Tetragonal LaAgC from first principles

This crystal was modelled from LaAgO (P4/nmm) by replacing O by C.

How was it computed?
Structure relaxed by r2SCAN in the program VASP. Also run on that structure: the hybrid HSE06 (VASP). Relaxed separately: PBEsol (VASP) and the machine-learned potential MACE-MPA-0.

Computing times, on virtual CPUs of a shared Intel Xeon server
Method | k-points | One run
r2SCAN (VASP) | 9×9×5 | 3 min on 2 CPUs
PBEsol (VASP) | 9×9×5 | 2.7 min on 1 CPU
mBEEF (VASP) | 9×9×5 | 3.2 min on 2 CPUs
HSE06 (VASP) | 8×8×6 | 15 min on 16 CPUs
MACE-MPA-0 | n/a | under 1 s on 1 CPU
One run is the wall time to compute the 6-atom cell from scratch, at fixed geometry with those k-points, plus any analysis of its bands, orbitals and charges, which differs between methods. HSE06 (VASP) takes its exact exchange from every second k-point along each axis.

A machine-learned potential finds that this structure, once disturbed, distorts and gains at least 561 meV per atom. The formation energy's elemental references include diamond-cubic C. HSE06 tends to make a metal's bands too wide and its moments too large, so a GGA is often nearer to measurement. The density of states is a broadened average over interpolated bands, and can be 20% or more from the value at the Fermi level itself.

What does the calculation predict?
Formation energy (eV/atom): r2SCAN gives 0.398, PBEsol gives 0.504, MACE-MPA-0 gives 0.397
Volume per atom (Å³): r2SCAN gives 22.30, PBEsol gives 21.02, MACE-MPA-0 gives 22.04
Density of states at E_F (states/eV per atom): r2SCAN gives 0.44, HSE06 gives 0.33, PBEsol gives 0.46

It has no band gap in r2SCAN. It has none in HSE06 either.

What is known of its stability?
At 0 K, MACE-MPA-0 finds it unstable, with imaginary vibration at the zone centre (down to 126i cm⁻¹). In r2SCAN it is unstable against its elements.

Where are the atoms?
The crystal is tetragonal (P4/nmm). Its primitive cell in JSON:
{"lattice_angstrom": [[3.9245, 0.0, 0.0], [0.0, 3.9245, 0.0], [0.0, 0.0, 8.6892]], "species": ["C", "C", "Ag", "Ag", "La", "La"], "fractional": [[0.0, 0.0, 0.0], [0.5, 0.5, 0.0], [0.5, 0.0, 0.4625], [0.0, 0.5, 0.5375], [0.5, 0.0, 0.8323], [0.0, 0.5, 0.1677]]}